HfZrNb2O8 (C222)

HfZrNb2O8 was modelled from ZrTiO4 (I-4m2; itself made from TiO2 by substitution) by replacing 50% of the Zr by Hf in an ordered pattern, then replacing Ti by Nb.

PBE: plane-wave DFT (VASP), gave the structure
SevenNet-l3i5: machine-learned potential, relaxed for itself

Computing times, on virtual CPUs of a shared server
Method | k-points | One run
PBE (VASP) | 7×6×7 | 4.6 min on 2 CPUs
SevenNet-l3i5 | n/a | under 1 s on 1 CPU
One run is the wall time to compute the 12-atom cell from scratch, at fixed geometry with those k-points, plus any analysis of its bands, orbitals and charges, which differs between methods.

The density of states is a broadened average over interpolated bands, and can be 20% or more from the value at the Fermi level itself. The orbitals' densities at the program's own Fermi level add up to more than the PBE density of states. Two such values in three are over 10% too low, and some by half.

data_HfZrNb2O8
_symmetry_space_group_name_H-M 'C222'
_symmetry_Int_Tables_number 21
_cell_length_a 5.673
_cell_length_b 10.332
_cell_length_c 5.674
_cell_angle_alpha 90
_cell_angle_beta 90
_cell_angle_gamma 90
loop_
_atom_site_label
_atom_site_fract_x
_atom_site_fract_y
_atom_site_fract_z
O1 0 0.2068 0.5
O2 0 0.2892 0
O3 0.2496 0.0487 0.748
Nb1 0.25 0.75 0.2493
Hf1 0 0 0.5
Zr1 0 0.5 0

Property | PBE | SevenNet-l3i5
Formation energy (eV/atom) | −2.956 | −2.881
Volume per atom (Å³) | 13.86 | 14.13
Bulk modulus (GPa) | n/a | 169
Density of states within 0.4 eV of E_F (states/eV per atom) | 0.52 | n/a

It has no band gap in PBE, and the states at the Fermi level are mainly Nb d.

At 0 K, SevenNet-l3i5 finds no imaginary vibration at the zone centre.